Relaxed structures: KNbO3

Films of KNbO3 were cut with (11-20) or (10-11) faces. Each has the bulk's composition, and bare surfaces. Indices refer to the conventional cell of the ordered crystal (R-3). The in-plane lattice was held at the bulk's, and all atoms relaxed.

KNbO3 (R-3), relaxed in PBEsol (GPAW):
{"group": "R-3", "cell": {"a": 5.426, "c": 17.554}, "sites": [["K", "6c", 0, 0, 0.1379], ["Nb", "6c", 0, 0, 0.346], ["O", "18f", 0.0071, 0.4285, 0.9341]]}

The (11-20) surface of KNbO3 (R-3), 10.9 Å film, relaxed in r2SCAN (VASP):
40
Lattice="8.6304 -0.0054 0 -1.7212 6.4594 0 0 0 23.5379" pbc="T T F"
O 4.825 4.738 6.435
O 1.753 2.068 6.49
K 4.872 1.989 7.188
K 1.943 4.666 7.271
O 7.701 0.922 7.481
O -0.872 5.581 7.711
Nb 0.996 1.125 7.788
Nb 5.762 5.401 7.787
O 2.773 0.825 8.856
O 5.803 3.838 8.964
O 4.487 5.947 9.192
O 0.717 2.199 9.341
O 2.715 3.917 9.771
K 0.036 4.665 10.225
K 6.876 1.782 10.3
Nb 2.475 1.916 10.412
Nb 4.445 4.399 10.406
O 4.265 2.389 10.921
O 2.139 0.458 11.602
O 6.275 4.292 11.572
O 1.315 2.769 11.935
O 4.089 5.389 11.966
O 7.821 0.833 12.617
Nb 0.979 1.311 13.126
Nb 5.919 5.282 13.132
K 5.209 1.44 13.238
K 1.697 5.022 13.313
O -0.981 5.769 13.767
O 2.737 1.028 14.196
O 5.877 3.734 14.345
O 4.56 5.843 14.574
O 0.681 2.402 14.682
Nb 2.459 2.102 15.75
O 2.605 4.106 15.827
Nb 4.602 4.28 15.751
O 4.384 2.299 16.057
K 7.213 1.233 16.35
K -0.209 5.021 16.267
O 1.702 1.159 17.048
O 5.539 4.943 17.103

The (11-20) surface of KNbO3 (R-3), 10.9 Å film, relaxed in PBEsol (GPAW):
40
Lattice="8.5732 0.0022 0 -1.7041 6.4143 0 0 0 23.5379" pbc="T T F"
O 1.692 2.074 6.52
O 4.859 4.679 6.458
K 4.916 1.982 7.225
K 1.926 4.619 7.318
O 7.638 0.917 7.508
O -0.845 5.541 7.739
Nb 0.978 1.127 7.817
Nb 5.75 5.354 7.813
O 2.76 0.841 8.859
O 5.787 3.805 8.992
O 4.451 5.899 9.191
O 0.702 2.197 9.359
O 2.685 3.907 9.804
K 6.829 1.75 10.312
K 0.023 4.633 10.25
Nb 2.459 1.908 10.417
Nb 4.419 4.374 10.414
O 4.242 2.371 10.918
O 2.133 0.455 11.597
O 6.231 4.247 11.584
O 1.301 2.753 11.941
O 4.073 5.377 11.954
O 7.766 0.839 12.62
Nb 0.975 1.301 13.121
Nb 5.885 5.25 13.124
K 5.179 1.461 13.226
K 1.707 4.989 13.288
O -0.955 5.716 13.734
O 2.733 1.011 14.179
O 5.853 3.726 14.347
O 4.517 5.819 14.545
O 0.675 2.367 14.679
Nb 2.457 2.081 15.721
Nb 4.554 4.271 15.724
O 2.576 4.082 15.799
O 4.369 2.294 16.029
K -0.195 5.004 16.22
K 7.092 1.229 16.313
O 1.743 1.134 17.018
O 5.444 4.946 17.08

The (10-11) surface of KNbO3 (R-3), 9.1 Å film, relaxed in r2SCAN (VASP):
20
Lattice="6.6848 0.0029 0 -2.2309 4.982 0 0 0 21.5704" pbc="T T F"
O -0.578 2.515 6.349
K 1.851 1.13 6.71
Nb 5.299 2.487 7.925
O 4.513 0.585 7.957
O 3.316 2.937 8.326
O -1.315 4.327 8.482
O -0.259 1.656 9.209
Nb 3.437 4.663 9.179
K 2.299 1.038 10.032
O 2.146 4.409 10.546
O 4.529 4.561 11.024
K -0.078 2.947 11.538
O 2.479 2.329 12.361
Nb 3.237 4.307 12.392
O 1.304 4.64 13.088
O 5.589 1.051 13.244
Nb 3.606 1.501 13.645
O 4.392 3.402 13.614
K 0.37 2.855 14.86
O 2.798 1.47 15.221

The (10-11) surface of KNbO3 (R-3), 9.1 Å film, relaxed in PBEsol (GPAW):
20
Lattice="6.6369 -0.0012 0 -2.218 4.9531 0 0 0 21.5704" pbc="T T F"
O -0.585 2.488 6.385
K 1.807 1.147 6.748
O 4.468 0.581 7.984
Nb 5.259 2.468 7.951
O 3.281 2.92 8.338
O -1.304 4.306 8.494
O -0.248 1.648 9.217
Nb 3.406 4.633 9.189
K 2.291 1.03 10.038
O 2.123 4.378 10.551
O 4.498 4.533 11.019
K -0.089 2.929 11.533
O 2.45 2.311 12.354
Nb 3.215 4.278 12.381
O 1.288 4.606 13.077
O 5.558 1.038 13.232
Nb 3.58 1.489 13.62
O 4.371 3.377 13.586
K 0.395 2.813 14.823
O 2.787 1.471 15.186
